Relaxed structures: KCu4Se3

In KCu4Se3, every K atom was replaced by Na, Cs or Tl. Each began in the structure of KCu4Se3, and the atoms and the lattice relaxed within its symmetry.

KCu4Se3 (P4/mmm), relaxed in r2SCAN (VASP):
{"group": "P4/mmm", "cell": {"a": 3.968, "c": 9.872}, "sites": [["Cu", "4i", 0, 0.5, 0.1614], ["K", "1d", 0.5, 0.5, 0.5], ["Se", "1c", 0.5, 0.5, 0], ["Se", "2g", 0, 0, 0.3009]]}

KCu4Se3 (P4/mmm), relaxed in revPBE (GPAW):
{"group": "P4/mmm", "cell": {"a": 4.083, "c": 10.028}, "sites": [["Cu", "4i", 0, 0.5, 0.1607], ["K", "1d", 0.5, 0.5, 0.5], ["Se", "1c", 0.5, 0.5, 0], ["Se", "2g", 0, 0, 0.2973]]}

KCu4Se3 (P4/mmm), relaxed in PBE (CP2K):
{"group": "P4/mmm", "cell": {"a": 4.03, "c": 9.954}, "sites": [["Cu", "4i", 0, 0.5, 0.1622], ["K", "1d", 0.5, 0.5, 0.5], ["Se", "1c", 0.5, 0.5, 0], ["Se", "2g", 0, 0, 0.3014]]}

NaCu4Se3 (P4/mmm), relaxed in PBEsol (VASP):
{"group": "P4/mmm", "cell": {"a": 3.842, "c": 9.606}, "sites": [["Cu", "4i", 0, 0.5, 0.1692], ["Na", "1d", 0.5, 0.5, 0.5], ["Se", "1c", 0.5, 0.5, 0], ["Se", "2g", 0, 0, 0.3201]]}

NaCu4Se3 (P4/mmm), relaxed in revPBE (GPAW):
{"group": "P4/mmm", "cell": {"a": 3.985, "c": 9.82}, "sites": [["Cu", "4i", 0, 0.5, 0.1695], ["Na", "1d", 0.5, 0.5, 0.5], ["Se", "1c", 0.5, 0.5, 0], ["Se", "2g", 0, 0, 0.3163]]}

NaCu4Se3 (P4/mmm), relaxed in PBE (CP2K):
{"group": "P4/mmm", "cell": {"a": 3.938, "c": 9.807}, "sites": [["Cu", "4i", 0, 0.5, 0.1697], ["Na", "1d", 0.5, 0.5, 0.5], ["Se", "1c", 0.5, 0.5, 0], ["Se", "2g", 0, 0, 0.3183]]}

CsCu4Se3 (P4/mmm), relaxed in revPBE (GPAW):
{"group": "P4/mmm", "cell": {"a": 4.19, "c": 10.348}, "sites": [["Cs", "1d", 0.5, 0.5, 0.5], ["Cu", "4i", 0, 0.5, 0.1489], ["Se", "1c", 0.5, 0.5, 0], ["Se", "2g", 0, 0, 0.2739]]}

CsCu4Se3 (P4/mmm), relaxed in PBE (CP2K):
{"group": "P4/mmm", "cell": {"a": 4.151, "c": 10.268}, "sites": [["Cs", "1d", 0.5, 0.5, 0.5], ["Cu", "4i", 0, 0.5, 0.1482], ["Se", "1c", 0.5, 0.5, 0], ["Se", "2g", 0, 0, 0.2752]]}

TlCu4Se3 (P4/mmm), relaxed in r2SCAN (VASP):
{"group": "P4/mmm", "cell": {"a": 3.91, "c": 10.164}, "sites": [["Cu", "4i", 0, 0.5, 0.1605], ["Se", "1c", 0.5, 0.5, 0], ["Se", "2g", 0, 0, 0.3001], ["Tl", "1d", 0.5, 0.5, 0.5]]}

TlCu4Se3 (P4/mmm), relaxed in revPBE (GPAW):
{"group": "P4/mmm", "cell": {"a": 4.014, "c": 10.299}, "sites": [["Cu", "4i", 0, 0.5, 0.1611], ["Se", "1c", 0.5, 0.5, 0], ["Se", "2g", 0, 0, 0.2986], ["Tl", "1d", 0.5, 0.5, 0.5]]}

TlCu4Se3 (P4/mmm), relaxed in PBE (CP2K):
{"group": "P4/mmm", "cell": {"a": 3.949, "c": 10.325}, "sites": [["Cu", "4i", 0, 0.5, 0.1614], ["Se", "1c", 0.5, 0.5, 0], ["Se", "2g", 0, 0, 0.3015], ["Tl", "1d", 0.5, 0.5, 0.5]]}
